Relaxed structures: TiSiO4

One point defect at a time was put into TiSiO4: O vacancy (next to 3 Si); Ti vacancy. The perfect cell has 36 atoms. Its lattice was held, and the atoms relaxed.

A neutral O vacancy (next to 3 Si) in TiSiO4 (C2/m), 36-atom cell, relaxed in r2SCAN (VASP):
{"group": "P-1", "cell": {"a": 7.278, "b": 7.329, "c": 7.329, "alpha": 98.47, "beta": 103.93, "gamma": 103.93}, "sites": [["O", "1d", 0.5, 0, 0], ["O", "2i", 0.0304, 0.1736, 0.0123], ["O", "2i", 0.0422, 0.8418, 0.341], ["O", "2i", 0.0516, 0.513, 0.6815], ["O", "2i", 0.1809, 0.9246, 0.7456], ["O", "2i", 0.1917, 0.2666, 0.4279], ["O", "2i", 0.2202, 0.6126, 0.0892], ["O", "2i", 0.344, 0.7556, 0.5724], ["O", "2i", 0.3505, 0.0852, 0.268], ["O", "2i", 0.3604, 0.3769, 0.9519], ["O", "2i", 0.4572, 0.1782, 0.6855], ["O", "2i", 0.4738, 0.501, 0.3436], ["Si", "2i", 0.431, 0.9647, 0.7621], ["Si", "2i", 0.4387, 0.2885, 0.46], ["Si", "2i", 0.4472, 0.59, 0.1427], ["Ti", "2i", 0.0509, 0.7056, 0.5313], ["Ti", "2i", 0.0567, 0.3862, 0.8914], ["Ti", "2i", 0.0602, 0.0355, 0.2092]]}

A neutral O vacancy (next to 3 Si) in TiSiO4 (C2/m), 36-atom cell, relaxed in PBEsol (VASP):
{"group": "P-1", "cell": {"a": 7.285, "b": 7.332, "c": 7.332, "alpha": 98.38, "beta": 104.07, "gamma": 104.07}, "sites": [["O", "1d", 0.5, 0, 0], ["O", "2i", 0.0307, 0.174, 0.0117], ["O", "2i", 0.0392, 0.8414, 0.3405], ["O", "2i", 0.052, 0.5134, 0.6828], ["O", "2i", 0.1819, 0.9252, 0.7455], ["O", "2i", 0.192, 0.2664, 0.4285], ["O", "2i", 0.2129, 0.6069, 0.0875], ["O", "2i", 0.3425, 0.7551, 0.5711], ["O", "2i", 0.3493, 0.0844, 0.268], ["O", "2i", 0.3573, 0.3792, 0.9484], ["O", "2i", 0.4604, 0.1804, 0.6875], ["O", "2i", 0.4722, 0.4994, 0.3431], ["Si", "2i", 0.4319, 0.9639, 0.7614], ["Si", "2i", 0.4395, 0.2885, 0.4599], ["Si", "2i", 0.4447, 0.589, 0.1417], ["Ti", "2i", 0.0495, 0.7047, 0.5321], ["Ti", "2i", 0.0548, 0.3811, 0.8868], ["Ti", "2i", 0.058, 0.0381, 0.2102]]}

A neutral Ti vacancy in TiSiO4 (C2/m), 36-atom cell, spin-polarized, relaxed in r2SCAN (VASP):
35
Lattice="-2.6231 0 6.7892 4.7855 5.5512 -0.0424 -4.7855 5.5512 0.0424" pbc="T T T"
O 2.966 3.767 0.052
O 2.966 7.336 0.052
O -4.756 5.551 0.182
Si -1.371 3.57 0.343
O -1.698 5.551 0.286
Si 3.18 5.551 0.294
Si -1.371 7.532 0.343
O 0.331 3.602 0.951
O 0.331 7.5 0.951
O 2.989 5.551 1.925
O -1.772 3.451 2.05
O -1.772 7.651 2.05
O -2.918 5.551 2.401
O -0.198 5.551 2.774
Ti 0.032 3.812 2.878
Ti 0.032 7.291 2.878
O -4.43 3.808 3.112
Ti -5.218 5.551 3.127
O -4.43 7.295 3.112
O -2.609 5.551 3.643
O 1.694 3.913 3.683
O 1.694 7.19 3.683
Ti -2.703 3.335 3.756
Ti -2.703 7.767 3.756
O -0.955 3.602 4.554
O -0.955 7.501 4.554
O -5.866 5.551 4.741
O -3.017 3.665 5.663
O -3.017 7.438 5.663
Si -1.318 3.657 6.264
O -1.001 5.551 6.345
Si -1.318 7.445 6.264
Si -5.867 5.551 6.361
O -5.616 3.714 6.506
O -5.616 7.388 6.506
